Crystal record: IrCo7 (P-6m2)

The starting structure is that of Co (P6_3/mmc), with 1/8 of the Co replaced by Ir in one ordered arrangement.

Structure relaxed by PBEsol in the program Quantum ESPRESSO. Relaxed separately: the machine-learned potential PET-OMat-S.

Computing times, on virtual CPUs of a shared server
Method | k-points | One run
PBEsol (Quantum ESPRESSO) | 17×17×2 | 12 min on 8 CPUs
PET-OMat-S | n/a | under 1 s on 1 CPU
One run is the wall time to compute the 8-atom cell from scratch, at fixed geometry with those k-points, plus any analysis of its bands, orbitals and charges, which differs between methods.

The density of states is a broadened average over interpolated bands, and can be 20% or more from the value at the Fermi level itself. The spins were started parallel, and another order may lie lower.

Formation energy (eV/atom): PBEsol gives 0.059, PET-OMat-S gives 0.038
Spin moment per atom (μB): PBEsol gives 1.48
Volume per atom (Å³): PBEsol gives 11.07, PET-OMat-S gives 11.51
Bulk modulus (GPa): PET-OMat-S gives 183
Density of states at E_F (states/eV per atom): PBEsol gives 0.95

It has no band gap in PBEsol, and the states at the Fermi level are mainly Co d.

At 0 K, PET-OMat-S finds no imaginary vibration at the zone centre. In PBEsol it is unstable against its elements.

The crystal is hexagonal (P-6m2). Its primitive cell in extended XYZ format, in Å:
8
Lattice="1.2649 -2.191 0 1.2649 2.191 0 0 0 15.9752" pbc="T T T"
Co 1.265 0.73 14.026
Co 1.265 -0.73 0
Co 1.265 0.73 1.949
Co 1.265 -0.73 3.91
Co 1.265 0.73 5.845
Co 1.265 0.73 10.131
Co 1.265 -0.73 12.065
Ir 1.265 -0.73 7.988